Relaxed structures: TaNiSi

One point defect at a time was put into TaNiSi: Si vacancy (next to 3 Ni and 6 Ta); Ni vacancy; Ta vacancy. The perfect cell has 27 atoms. Its lattice was held, and the atoms relaxed.

TaNiSi (P-62m), relaxed in r2SCAN+rVV10:
{"group": "P-62m", "cell": {"a": 6.132, "c": 3.659}, "sites": [["Ni", "3g", 0, 0.7516, 0.5], ["Si", "1a", 0, 0, 0], ["Si", "2d", "1/3", "2/3", 0.5], ["Ta", "3f", 0, 0.4182, 0]]}

A neutral Si vacancy (next to 3 Ni and 6 Ta) in TaNiSi (P-62m), 27-atom cell, relaxed in r2SCAN:
{"group": "R3", "cell": {"a": 10.646, "c": 11.001}, "sites": [["Ni", "9b", 0.077, 0.5826, 0.1664], ["Ni", "9b", 0.0828, 0.8339, 0.8328], ["Ni", "9b", 0.0835, 0.5826, 0.834], ["Si", "3a", 0, 0, 0.1721], ["Si", "3a", 0, 0, 0.8308], ["Si", "9b", 0.0023, 0.6687, 0.0001], ["Si", "9b", 0.0024, 0.3293, 0.8334], ["Ta", "9b", 0.1808, 0.0519, 0.6513], ["Ta", "9b", 0.186, 0.0494, 0.3459], ["Ta", "9b", 0.1912, 0.0526, 0.0018]]}

A neutral Si vacancy (next to 3 Ni and 6 Ta) in TaNiSi (P-62m), 27-atom cell, relaxed in PBEsol:
{"group": "R3", "cell": {"a": 10.607, "c": 10.991}, "sites": [["Ni", "9b", 0.0772, 0.5829, 0.833], ["Ni", "9b", 0.0822, 0.8331, 0.4994], ["Ni", "9b", 0.0834, 0.5825, 0.5009], ["Si", "3a", 0, 0, 0.4967], ["Si", "3a", 0, 0, 0.839], ["Si", "9b", 0.0021, 0.6685, 0.6668], ["Si", "9b", 0.0032, 0.3293, 0.5001], ["Ta", "9b", 0.1809, 0.0514, 0.3174], ["Ta", "9b", 0.1855, 0.0493, 0.0136], ["Ta", "9b", 0.1905, 0.0523, 0.6682]]}

A neutral Si vacancy (next to 3 Ni and 6 Ta) in TaNiSi (P-62m), 27-atom cell, relaxed in r2SCAN+rVV10:
{"group": "R3", "cell": {"a": 10.622, "c": 10.977}, "sites": [["Ni", "9b", 0.0771, 0.5826, 0.8331], ["Ni", "9b", 0.0826, 0.8336, 0.4995], ["Ni", "9b", 0.0834, 0.5826, 0.5006], ["Si", "3a", 0, 0, 0.4973], ["Si", "3a", 0, 0, 0.8387], ["Si", "9b", 0.0023, 0.6685, 0.6668], ["Si", "9b", 0.0027, 0.3293, 0.5001], ["Ta", "9b", 0.181, 0.0516, 0.3179], ["Ta", "9b", 0.1859, 0.0492, 0.0127], ["Ta", "9b", 0.1912, 0.0528, 0.6684]]}

A neutral Ni vacancy in TaNiSi (P-62m), 27-atom cell, relaxed in r2SCAN:
26
Lattice="3.0733 -5.3232 -3.6669 -6.1467 0 -3.6669 3.0733 5.3232 -3.6669" pbc="T T T"
Ni -1.533 0 -9.077
Si 0.181 0 -7.359
Ta 2.79 0 -7.433
Si 6.023 0 -7.389
Ta -1.277 -2.155 -7.337
Ta -1.277 2.155 -7.337
Ni -2.282 -4.009 -5.576
Ni -1.563 0 -5.561
Ni -2.282 4.009 -5.576
Si 0.061 -3.515 -5.522
Si -3.084 -1.772 -5.491
Si 3.072 -1.776 -5.496
Ni 0.755 -1.274 -5.461
Ni 0.755 1.274 -5.461
Si -3.084 1.772 -5.491
Si 3.072 1.776 -5.496
Si 0.061 3.515 -5.522
Ta -1.31 -2.32 -3.695
Ta 2.405 0 -3.654
Ta -1.31 2.32 -3.695
Ta 1.793 -3.041 -3.647
Ta -3.489 0 -3.589
Si -0.272 0 -3.551
Ta 1.793 3.041 -3.647
Ni 0.764 -1.294 -1.807
Ni 0.764 1.294 -1.807

A neutral Ni vacancy in TaNiSi (P-62m), 27-atom cell, relaxed in PBEsol:
26
Lattice="3.0619 -5.3034 -3.6638 -6.1239 0 -3.6638 3.0619 5.3034 -3.6638" pbc="T T T"
Ni -1.524 0 -9.068
Si 0.185 0 -7.352
Ta 2.788 0 -7.422
Si 5.985 0 -7.391
Ta -1.27 -2.149 -7.324
Ta -1.27 2.149 -7.324
Ni -2.273 -3.998 -5.575
Ni -2.273 3.998 -5.575
Si 0.078 -3.521 -5.528
Si -3.073 -1.768 -5.484
Si 3.06 -1.764 -5.486
Ni 0.75 -1.271 -5.456
Ni -1.551 0 -5.543
Ni 0.75 1.271 -5.456
Si -3.073 1.768 -5.484
Si 3.06 1.764 -5.486
Si 0.078 3.521 -5.528
Ta -1.295 -2.324 -3.701
Ta -1.295 2.324 -3.701
Ta 1.779 -3.024 -3.643
Ta -3.503 0 -3.602
Ta 2.399 0 -3.644
Ta 1.779 3.024 -3.643
Si -0.277 0 -3.536
Ni 0.754 -1.292 -1.805
Ni 0.754 1.292 -1.805

A neutral Ni vacancy in TaNiSi (P-62m), 27-atom cell, relaxed in r2SCAN+rVV10:
26
Lattice="3.0662 -5.3108 -3.6591 -6.1324 0 -3.6591 3.0662 5.3108 -3.6591" pbc="T T T"
Ni -1.528 0 -9.057
Ta 2.786 0 -7.416
Si 6.004 0 -7.377
Ta -1.274 -2.151 -7.32
Si 0.182 0 -7.343
Ta -1.274 2.151 -7.32
Ni -2.277 -4.002 -5.565
Ni -2.277 4.002 -5.565
Si 0.065 -3.512 -5.513
Si -3.077 -1.769 -5.479
Si 3.064 -1.771 -5.483
Ni -1.556 0 -5.548
Si -3.077 1.769 -5.479
Si 3.064 1.771 -5.483
Si 0.065 3.512 -5.513
Ni 0.752 -1.27 -5.449
Ni 0.752 1.27 -5.449
Ta -1.304 -2.317 -3.689
Ta -1.304 2.317 -3.689
Ta 1.787 -3.033 -3.639
Ta -3.485 0 -3.586
Ta 2.402 0 -3.644
Ta 1.787 3.033 -3.639
Si -0.273 0 -3.539
Ni 0.76 -1.291 -1.803
Ni 0.76 1.291 -1.803

A neutral Ta vacancy in TaNiSi (P-62m), 27-atom cell, relaxed in r2SCAN:
26
Lattice="3.0733 -5.3232 -3.6669 -6.1467 0 -3.6669 3.0733 5.3232 -3.6669" pbc="T T T"
Ni 0.727 -1.325 -9.151
Ni -1.494 0 -9.183
Ni 0.727 1.325 -9.151
Ta -1.328 -2.264 -7.265
Si -0.012 0 -7.311
Ta 2.56 0 -7.261
Ta -1.328 2.264 -7.265
Si -0.004 -3.686 -5.578
Ni -1.549 0 -5.554
Si -0.004 3.686 -5.578
Si 3.072 -1.803 -5.501
Ni 0.757 -1.356 -5.467
Ni 0.757 1.356 -5.467
Si 3.072 1.803 -5.501
Si -3.147 -1.675 -5.414
Si -3.147 1.675 -5.414
Ta 1.824 -3.18 -3.663
Ta -1.292 -2.272 -3.73
Si -5.818 0 -3.688
Si -0.064 0 -3.688
Ta 2.559 0 -3.741
Ta -1.292 2.272 -3.73
Ta 1.824 3.18 -3.663
Ni 0.741 -1.339 -1.908
Ni 0.741 1.339 -1.908
Ni -1.458 0 -1.733

A neutral Ta vacancy in TaNiSi (P-62m), 27-atom cell, relaxed in PBEsol:
26
Lattice="3.0619 -5.3034 -3.6638 -6.1239 0 -3.6638 3.0619 5.3034 -3.6638" pbc="T T T"
Ni -1.486 0 -9.179
Ni 0.716 -1.318 -9.142
Ni 0.716 1.318 -9.142
Ta -1.331 -2.256 -7.251
Si -0.019 0 -7.301
Ta 2.551 0 -7.254
Ta -1.331 2.256 -7.251
Si -0.003 -3.685 -5.583
Si -0.003 3.685 -5.583
Si 3.062 -1.797 -5.494
Ni 0.751 -1.356 -5.463
Ni -1.542 0 -5.543
Ni 0.751 1.356 -5.463
Si 3.062 1.797 -5.494
Si -3.142 -1.662 -5.401
Si -3.142 1.662 -5.401
Ta 1.82 -3.177 -3.658
Ta -1.282 -2.274 -3.733
Si -5.759 0 -3.688
Si -0.067 0 -3.688
Ta 2.551 0 -3.737
Ta -1.282 2.274 -3.733
Ta 1.82 3.177 -3.658
Ni 0.733 -1.332 -1.911
Ni 0.733 1.332 -1.911
Ni -1.441 0 -1.729

A neutral Ta vacancy in TaNiSi (P-62m), 27-atom cell, relaxed in r2SCAN+rVV10:
26
Lattice="3.0662 -5.3108 -3.6591 -6.1324 0 -3.6591 3.0662 5.3108 -3.6591" pbc="T T T"
Ni -1.489 0 -9.165
Ni 0.723 -1.322 -9.13
Ni 0.723 1.322 -9.13
Si -0.014 0 -7.294
Ta -1.327 -2.259 -7.248
Ta 2.552 0 -7.244
Ta -1.327 2.259 -7.248
Si -0.005 -3.684 -5.57
Si -0.005 3.684 -5.57
Si 3.066 -1.8 -5.489
Ni 0.753 -1.354 -5.456
Ni -1.544 0 -5.54
Ni 0.753 1.354 -5.456
Si 3.066 1.8 -5.489
Si -3.142 -1.667 -5.399
Si -3.142 1.667 -5.399
Ta 1.82 -3.175 -3.655
Ta -1.287 -2.269 -3.723
Si -5.791 0 -3.681
Si -0.065 0 -3.681
Ta 2.554 0 -3.734
Ta -1.287 2.269 -3.723
Ta 1.82 3.175 -3.655
Ni 0.739 -1.335 -1.905
Ni 0.739 1.335 -1.905
Ni -1.45 0 -1.729
